Relaxed structures: MnCo2Ni9

The Mn and Co atoms of MnCo2Ni9 were arranged in different patterns on the sites that they share. All patterns used one cell of 24 atoms with 6 of these sites, and the atoms and the lattice relaxed.

MnCo2Ni9 (P4/mmm), spin-polarized, relaxed in r2SCAN:
{"group": "P4/mmm", "cell": {"a": 3.512, "c": 10.542}, "sites": [["Co", "2g", 0, 0, 0.3355], ["Mn", "1a", 0, 0, 0], ["Ni", "1c", 0.5, 0.5, 0], ["Ni", "2e", 0, 0.5, 0.5], ["Ni", "2h", 0.5, 0.5, 0.3353], ["Ni", "4i", 0, 0.5, 0.1719]]}

MnCo2Ni9 (I4/mmm), I4/mmm order with 67% unlike pairs, spin-polarized, relaxed in PBEsol:
{"group": "I4/mmm", "cell": {"a": 4.926, "c": 20.891}, "sites": [["Co", "2a", 0, 0, 0], ["Co", "2b", 0, 0, 0.5], ["Co", "4e", 0, 0, 0.1671], ["Mn", "4e", 0, 0, 0.3338], ["Ni", "4c", 0, 0.5, 0], ["Ni", "8f", 0.25, 0.25, 0.25], ["Ni", "8g", 0, 0.5, 0.1661], ["Ni", "16m", 0.2481, 0.2481, 0.0823]]}

MnCo2Ni9 (I4/mmm), I4/mmm order with 56% unlike pairs, spin-polarized, relaxed in r2SCAN:
{"group": "I4/mmm", "cell": {"a": 4.953, "c": 21.159}, "sites": [["Co", "4e", 0, 0, 0.2483], ["Co", "4e", 0, 0, 0.4158], ["Mn", "4e", 0, 0, 0.0828], ["Ni", "4d", 0, 0.5, 0.25], ["Ni", "8g", 0, 0.5, 0.0838], ["Ni", "8h", 0.2447, 0.2447, 0.5], ["Ni", "16m", 0.2476, 0.2476, 0.3325]]}

MnCo2Ni9 (I4/mmm), I4/mmm order with 56% unlike pairs, spin-polarized, relaxed in PBEsol:
{"group": "I4/mmm", "cell": {"a": 4.93, "c": 20.876}, "sites": [["Co", "4e", 0, 0, 0.2483], ["Co", "4e", 0, 0, 0.4155], ["Mn", "4e", 0, 0, 0.0831], ["Ni", "4d", 0, 0.5, 0.25], ["Ni", "8g", 0, 0.5, 0.0837], ["Ni", "8h", 0.2457, 0.2457, 0.5], ["Ni", "16m", 0.2478, 0.2478, 0.3323]]}
